Crystal record: Eu2Sc2O5 (Ima2)

The starting structure is Materials Project mp-1096978.

Method
VASP relaxed the atoms and the lattice in PBE+U, with PBE PAW potentials (O, Sc_sv, Eu), a 520 eV cutoff, Gaussian smearing of 0.05 eV, U = 6 eV on Eu f and 4×4×4 k-points along the computed cell's own vectors. The spins are collinear and spin–orbit coupling is left out, so no moment has an orbital part. An atom's moment is the part within a sphere round it, so the atoms' moments needn't add up to the cell's. In a test, a search of spin orders like the one below ended with antiparallel spins for three in four known antiferromagnets, and with parallel ones for seven in eight ferromagnets.

Computing times, on virtual CPUs of a shared server
Method | k-points | Work | Runs | Total CPU time
PBE+U (VASP) | 4×4×4 | 1 cell of 18 atoms, relaxed | 5 | 8.1 h
A total includes any relaxation, mostly from another method's geometry, and further runs for band edges, spin states, other properties or references, whose cells and meshes can differ.

The PBE+U formation energy is against the pure elements, each relaxed by the same method. It includes the fitted corrections of Wang et al. (2021) that the Materials Project uses: −0.687 eV for each O. In a test on known compounds, such values lay typically 0.05 eV per atom from measured enthalpies, and over 0.18 in one case of ten. It doesn't show whether the crystal is stable against other compounds.

Results
Property | Method and value
Net spin moment of the 18-atom cell | PBE+U gives 28.00 μB
Formation energy | PBE+U gives −3.563 eV/atom
Volume | PBE+U gives 15.20 Å³ per atom

In PBE+U the state given has parallel spins, and a gap at the computed k-points. Its spins started with sizes of 7 μB on Eu. The crystal was first relaxed from a start with parallel spins, and two other patterns of signs were then tried at that geometry. The first state is the one given. The nearest other had antiparallel spins that cancel, and lay within 1 meV per atom of Eu of it, above or below. So small a difference leaves the true order open. The relaxation kept the symmetry of the atoms and their starting spins. Any distortions of under 0.02 Å were then averaged out.

Structure
The crystal is orthorhombic (Ima2). Its 18-atom cell in fractional coordinates:
a, b, c = 5.8, 6.001, 8.899 Å; α, β, γ = 70.3°, 70.98°, 90°
O 0.7398 0.2321 0.0258
O 0.7656 0.7679 0.9742
O 0.2398 0.242 0.0258
O 0.2656 0.758 0.9742
O 0.1125 0.5712 0.722
O 0.8345 0.4288 0.278
O 0.6125 0.2068 0.722
O 0.3345 0.7932 0.278
O 0.6408 0.8781 0.5
O 0.1408 0.1219 0.5
Sc 0.0003 0.5 0
Sc 0.5003 0 0
Sc 0.295 0.8192 0.5
Sc 0.795 0.1808 0.5
Eu 0.6161 0.581 0.786
Eu 0.4022 0.419 0.214
Eu 0.1161 0.1329 0.786
Eu 0.9022 0.8671 0.214

Spin moments in μB, in the same order of atoms:
PBE+U: −0.03 −0.03 −0.03 −0.03 −0.02 −0.02 −0.02 −0.02 −0.02 −0.02 0.02 0.02 0.01 0.01 6.72 6.72 6.72 6.72